Crystal record: V2O2IBr3 (P1)

This crystal was modelled from NbOBr2 (C2) by replacing 25% of the Br by I in an ordered pattern, then replacing Nb by V.

Structure relaxed by r2SCAN+rVV10 in our DFT code. Also run on that structure: the hybrid HSE06 (our DFT code) and the hybrid HISS (our DFT code). Relaxed separately: rVV10 (our DFT code).

Computing times, on virtual CPUs of a shared AMD EPYC server
Method | k-points | One run
r2SCAN+rVV10 (our DFT code) | 9×5×5 | 2.4 min on 2 CPUs
r2SCAN+rVV10 (VASP) | 9×5×5 | not given
rVV10 (our DFT code) | 9×5×5 | 3.2 min on 1 CPU
r2SCAN (our DFT code) | 9×5×5 | 91 s on 2 CPUs
TM (VASP) | 9×5×5 | not given
HISS (our DFT code) | 5×3×3 | 2.4 min on 2 CPUs
HSE06 (our DFT code) | 9×5×5 | 2.3 min on 8 CPUs
One run is the wall time to compute the 8-atom cell from scratch, at fixed geometry with those k-points, plus any analysis of its bands, orbitals and charges, which differs between methods.

Spin-orbit coupling is left out of the properties listed below, though the crystal holds I. The formation energy's elemental references include the Br2 molecule and the I2 molecule. HISS is a doubly range-separated hybrid on PBE, with exact exchange only at middle range. Bulk V2O2IBr3 was computed with parallel spins. At its relaxed geometry under rVV10, the lower of two antiparallel starts ends within 15 meV per magnetic atom, so the true order is left open.

The crystal is triclinic (P1). Its primitive cell in POSCAR format:
V2O2IBr3
1.0
-0.0006 3.732 -0.0006
-7.3696 -0.0015 -0.0108
1.8074 -1.8685 6.5127
O I Br V
2 1 3 2
Direct
0.5344 0.2516 0.9926
0.5351 0.7456 0.9964
0.1967 0.0738 0.2962
0.9162 0.9326 0.7344
0.1808 0.5645 0.2648
0.9115 0.4341 0.7244
0.9737 0.2529 0.9946
0.9733 0.7448 0.9967

Property | r2SCAN+rVV10 | HSE06 | rVV10 | HISS
Band gap (eV) | 0.82 | 1.52 | 0.57 | 1.82
Formation energy (eV/atom) | −1.731 | n/a | −1.620 | n/a
Spin moment per atom (μB) | 0.25 | 0.25 | 0.25 | 0.25
Volume per atom (Å³) | 22.38 | n/a | 22.71 | n/a

In r2SCAN+rVV10 the valence edge is mainly I p; the conduction edge is mainly V d.